Relaxed structures: Sc3InN4

In Sc3InN4, one In atom in 4 was replaced by Ge, Hg or Pb. All runs used one cell of 32 atoms, in which the atoms and the lattice relaxed.

Ge substituting for In in Sc3InN4 (I4/mmm), 1 in 4, relaxed in PBEsol (Quantum ESPRESSO):
{"group": "I4/mmm", "cell": {"a": 6.348, "c": 18.057}, "sites": [["Ge", "2a", 0, 0, 0], ["In", "2b", 0, 0, 0.5], ["In", "4d", 0, 0.5, 0.25], ["N", "4e", 0, 0, 0.1274], ["N", "4e", 0, 0, 0.3712], ["N", "8f", 0.25, 0.25, 0.25], ["N", "8g", 0, 0.5, 0.1199], ["N", "8h", 0.2377, 0.2377, 0], ["Sc", "4c", 0, 0.5, 0], ["Sc", "4e", 0, 0, 0.2504], ["Sc", "16m", 0.2488, 0.2488, 0.1247]]}

Hg substituting for In in Sc3InN4 (I4/mmm), 1 in 4, spin-polarized, relaxed in PBEsol (Quantum ESPRESSO):
{"group": "I4/mmm", "cell": {"a": 6.372, "c": 18.249}, "sites": [["Hg", "2a", 0, 0, 0], ["In", "2b", 0, 0, 0.5], ["In", "4d", 0, 0.5, 0.25], ["N", "4e", 0, 0, 0.1344], ["N", "4e", 0, 0, 0.3697], ["N", "8f", 0.25, 0.25, 0.25], ["N", "8g", 0, 0.5, 0.1197], ["N", "8h", 0.2448, 0.2448, 0.5], ["Sc", "4c", 0, 0.5, 0], ["Sc", "4e", 0, 0, 0.2511], ["Sc", "16m", 0.2488, 0.2488, 0.1251]]}

Pb substituting for In in Sc3InN4 (I4/mmm), 1 in 4, relaxed in PBEsol (Quantum ESPRESSO):
{"group": "I4/mmm", "cell": {"a": 6.403, "c": 18.258}, "sites": [["In", "2b", 0, 0, 0.5], ["In", "4d", 0, 0.5, 0.25], ["N", "4e", 0, 0, 0.1332], ["N", "4e", 0, 0, 0.3686], ["N", "8f", 0.25, 0.25, 0.25], ["N", "8g", 0, 0.5, 0.1202], ["N", "8h", 0.245, 0.245, 0.5], ["Pb", "2a", 0, 0, 0], ["Sc", "4c", 0, 0.5, 0], ["Sc", "4e", 0, 0, 0.2504], ["Sc", "16m", 0.2489, 0.2489, 0.3734]]}
